Computed properties of Ga5Al3N5As3 (Pm)

Ga5Al3N5As3 was built from Ga5Al3P5As3 (Pm; itself made from GaP by substitution) by replacing P by N.

Structure relaxed by r2SCAN in the program VASP. Relaxed separately: PBEsol (Quantum ESPRESSO) and the machine-learned potential PET-OMat-S.

Computing times, on virtual CPUs of a shared Intel Xeon server
Method | k-points | One run
r2SCAN (VASP) | 4×9×3 | not given
PBEsol (Quantum ESPRESSO) | 4×9×3 | 3.8 min on 16 CPUs
HSE06 (VASP) | 4×10×4 | not given
PET-OMat-S | n/a | under 1 s on 1 CPU
One run is the wall time to compute the 16-atom cell from scratch, at fixed geometry with those k-points, plus any analysis of its bands, orbitals and charges, which differs between methods. HSE06 (VASP) takes its exact exchange from every second k-point along each axis.

An atom moved by 0.8 Å as the cell relaxed, so its bonds may not be those that it was built with. The density of states is a broadened average over interpolated bands, and can be 20% or more from the value at the Fermi level itself.

The crystal is monoclinic (Pm). Its primitive cell in extended XYZ format, in Å:
16
Lattice="7.2251 0 -0.0539 0 3.4463 0 -0.2035 0 9.8974" pbc="T T T"
Al 4.714 0 9.328
Al 4.022 1.723 2.498
Al 2.971 1.723 7.378
N 6.603 0 0.434
N 0.474 0 9.569
N 4.632 1.723 8.301
N 1.028 1.723 2.705
N 2.256 1.723 1.763
Ga 0.799 0 3.832
Ga 6.179 0 5.325
Ga 2.458 0 0.627
Ga 6.444 1.723 1.574
Ga 0.813 1.723 8.537
As 2.469 0 5.768
As 4.164 0 4.132
As 6.146 1.723 6.977

At 0 K, PET-OMat-S finds no imaginary vibration in a supercell of 64 atoms.

Property | r2SCAN | PBEsol | PET-OMat-S
Formation energy (eV/atom) | −0.080 | n/a | −0.024
Volume per atom (Å³) | 15.40 | 15.06 | 15.79
Bulk modulus (GPa) | n/a | n/a | 81
Density of states within 0.4 eV of E_F (states/eV per atom) | 0.11 | 0.20 | n/a

It has no band gap in r2SCAN. It has none in HSE06 either.